SrNi3 (R-3m)

This crystal was built from BaNi3 (R-3m) by replacing Ba by Sr.

VASP relaxed the cell in PBEsol, with PBE PAW potentials (Ni, Sr_sv), a 520 eV cutoff, Gaussian smearing of 0.1 eV. That geometry also served for r2SCAN (VASP) and MS-PBEl (VASP). A copy was also relaxed with the machine-learned potential PET-OMat-S.

Computing times, on virtual CPUs of a shared AMD EPYC server
Method | k-points | One run
PBEsol (VASP) | 10×10×10 | 46 s on 2 CPUs
r2SCAN (VASP) | 10×10×10 | 5.8 min on 1 CPU
MS-PBEl (VASP) | 10×10×10 | 8.6 min on 1 CPU
PET-OMat-S | n/a | under 1 s on 1 CPU
One run is the wall time to compute the 4-atom cell from scratch, at fixed geometry with those k-points, plus any analysis of its bands, orbitals and charges, which differs between methods.

The properties listed below are for a state with no moment on Ni. MS-PBEl is a meta-GGA “made simple”, meant for molecules on metals. The density of states is a broadened average over interpolated bands, and can be 20% or more from the value at the Fermi level itself.

The crystal is trigonal (R-3m). Its primitive cell in fractional coordinates:
a, b, c = 4.017, 4.017, 5.546 Å; α, β, γ = 111.23°, 90°, 120°
Ni 0.5 0 0.5
Ni 0.8144 0.6288 0.4432
Ni 0.1856 0.3712 0.5568
Sr 0 0 0

At 0 K, PET-OMat-S finds no imaginary vibration in a supercell of 32 atoms.

Formation energy (eV/atom): PBEsol gives −0.024, PET-OMat-S gives −0.050
Volume per atom (Å³): PBEsol gives 17.61, PET-OMat-S gives 18.20
Bulk modulus (GPa): PET-OMat-S gives 73
Density of states within 0.4 eV of E_F (states/eV per atom): PBEsol gives 1.24, r2SCAN gives 1.09, MS-PBEl gives 1.13

It has no band gap in PBEsol, and the states at the Fermi level are mainly Ni d.